Relaxed structures: HfTaNbN3

In HfTaNbN3, every Nb atom was replaced by V or Zr. Each began in the structure of HfTaNbN3, and the atoms and the lattice relaxed within its symmetry.

HfTaVN3 (P3m1), unstable to distortion according to a learned potential, relaxed in PBEsol (Quantum ESPRESSO):
{"group": "P3m1", "cell": {"a": 3.075, "c": 7.413}, "sites": [["Hf", "1a", 0, 0, 0.1756], ["N", "1a", 0, 0, 0.6551], ["N", "1b", "1/3", "2/3", 0.9948], ["N", "1c", "2/3", "1/3", 0.3499], ["Ta", "1c", "2/3", "1/3", 0.8221], ["V", "1b", "1/3", "2/3", 0.5025]]}

HfTaZrN3 (P3m1), relaxed in PBEsol (Quantum ESPRESSO):
{"group": "P3m1", "cell": {"a": 3.165, "c": 7.723}, "sites": [["Hf", "1a", 0, 0, 0.1623], ["N", "1a", 0, 0, 0.6782], ["N", "1b", "1/3", "2/3", 0.9952], ["N", "1c", "2/3", "1/3", 0.327], ["Ta", "1c", "2/3", "1/3", 0.8329], ["Zr", "1b", "1/3", "2/3", 0.5044]]}

HfTaVN3 (P3m1), held on the lattice of HfTaNbN3, relaxed in PBEsol (Quantum ESPRESSO):
{"group": "P3m1", "cell": {"a": 3.123, "c": 7.645}, "sites": [["Hf", "1a", 0, 0, 0.1753], ["N", "1a", 0, 0, 0.6586], ["N", "1b", "1/3", "2/3", 0.9955], ["N", "1c", "2/3", "1/3", 0.3477], ["Ta", "1c", "2/3", "1/3", 0.823], ["V", "1b", "1/3", "2/3", 0.4999]]}
